Relaxed structures: WMo

In WMo, every W atom was replaced by Ti or Nb. Each began in the structure of WMo, and the atoms and the lattice relaxed within its symmetry.

WMo (Pm-3m), relaxed in PBE (VASP):
{"group": "Pm-3m", "cell": {"a": 3.173}, "sites": [["Mo", "1a", 0, 0, 0], ["W", "1b", 0.5, 0.5, 0.5]]}

WMo (Pm-3m), relaxed in MS2 (GPAW):
{"group": "Pm-3m", "cell": {"a": 3.144}, "sites": [["Mo", "1a", 0, 0, 0], ["W", "1b", 0.5, 0.5, 0.5]]}

TiMo (Pm-3m), relaxed in PBE (VASP):
{"group": "Pm-3m", "cell": {"a": 3.165}, "sites": [["Mo", "1a", 0, 0, 0], ["Ti", "1b", 0.5, 0.5, 0.5]]}

TiMo (Pm-3m), relaxed in MS2 (GPAW):
{"group": "Pm-3m", "cell": {"a": 3.15}, "sites": [["Mo", "1a", 0, 0, 0], ["Ti", "1b", 0.5, 0.5, 0.5]]}

TiMo (Pm-3m), relaxed in LDA (SIESTA):
{"group": "Pm-3m", "cell": {"a": 3.108}, "sites": [["Mo", "1a", 0, 0, 0], ["Ti", "1b", 0.5, 0.5, 0.5]]}

NbMo (Pm-3m), relaxed in MS2 (GPAW):
{"group": "Pm-3m", "cell": {"a": 3.207}, "sites": [["Mo", "1a", 0, 0, 0], ["Nb", "1b", 0.5, 0.5, 0.5]]}

TiMo (Pm-3m), held on the lattice of WMo, relaxed in PBE (VASP):
{"group": "Pm-3m", "cell": {"a": 3.173}, "sites": [["Mo", "1a", 0, 0, 0], ["Ti", "1b", 0.5, 0.5, 0.5]]}

TiMo (Pm-3m), held on the lattice of WMo, relaxed in PBEsol (Quantum ESPRESSO):
{"group": "Pm-3m", "cell": {"a": 3.139}, "sites": [["Mo", "1a", 0, 0, 0], ["Ti", "1b", 0.5, 0.5, 0.5]]}

TiMo (Pm-3m), held on the lattice of WMo, relaxed in MS2 (GPAW):
{"group": "Pm-3m", "cell": {"a": 3.144}, "sites": [["Mo", "1a", 0, 0, 0], ["Ti", "1b", 0.5, 0.5, 0.5]]}

TiMo (Pm-3m), held on the lattice of WMo, relaxed in LDA (SIESTA):
{"group": "Pm-3m", "cell": {"a": 3.125}, "sites": [["Mo", "1a", 0, 0, 0], ["Ti", "1b", 0.5, 0.5, 0.5]]}
